Monoclinic Rb2SnCl2Br4 from first principles

This crystal was derived from Rb2TiCl2Br4 (C2/m) by replacing Ti by Sn.

Method
Our DFT code relaxed the cell in r2SCAN, with our DFT code's soft PAW datasets, plane waves to 500 eV, Gaussian smearing of 0.02 eV. That geometry also served for the hybrid HSE06 (VASP). A copy was also relaxed with PBEsol (our DFT code).

Computing times, on virtual CPUs of a shared AMD EPYC server
Method | k-points | One run
r2SCAN (our DFT code) | 4×4×4 | 55 s on 1 CPU
PBEsol (our DFT code) | 4×4×4 | 31 s on 1 CPU
LAK (VASP) | 4×4×4 | not given
mTASK (VASP) | 4×4×4 | not given
HISS (our DFT code) | 2×2×2 | 51 s on 1 CPU
HSE06 (VASP) | 2×2×2 | not given
One run is the wall time to compute the 9-atom cell from scratch, at fixed geometry with those k-points, plus any analysis of its bands, orbitals and charges, which differs between methods.

An atom moved by 1.1 Å as the cell relaxed, so its bonds may not be those that it was built with. The cell's proportions changed by 89% as it relaxed. The formation energy's elemental references include the Br2 molecule.

Structure
The crystal is monoclinic (C2/m). Its primitive cell in fractional coordinates:
a, b, c = 7.445, 7.445, 7.618 Å; α, β, γ = 120.73°, 120.73°, 60.73°
Cl 0.2365 0.2365 0.2685
Cl 0.7635 0.7635 0.7315
Sn 0 0 0
Br 0.7716 0.2624 0.7745
Br 0.2284 0.7376 0.2255
Br 0.7376 0.2284 0.2255
Br 0.2624 0.7716 0.7745
Rb 0.2489 0.2489 0.7341
Rb 0.7511 0.7511 0.2659

Properties
Band gap (eV): r2SCAN gives 2.02, HSE06 gives 2.73, PBEsol gives 1.48
Formation energy (eV/atom): r2SCAN gives −1.596, PBEsol gives −1.428
Volume per atom (Å³): r2SCAN gives 32.98, PBEsol gives 31.97
Mean static permittivity: r2SCAN gives 6.9, PBEsol gives 8.1

In r2SCAN the gap is direct; the valence edge is mainly Br p; the conduction edge is mainly Sn s and Br p.

Stability
At 0 K, r2SCAN finds a vibration that is very soft or unstable.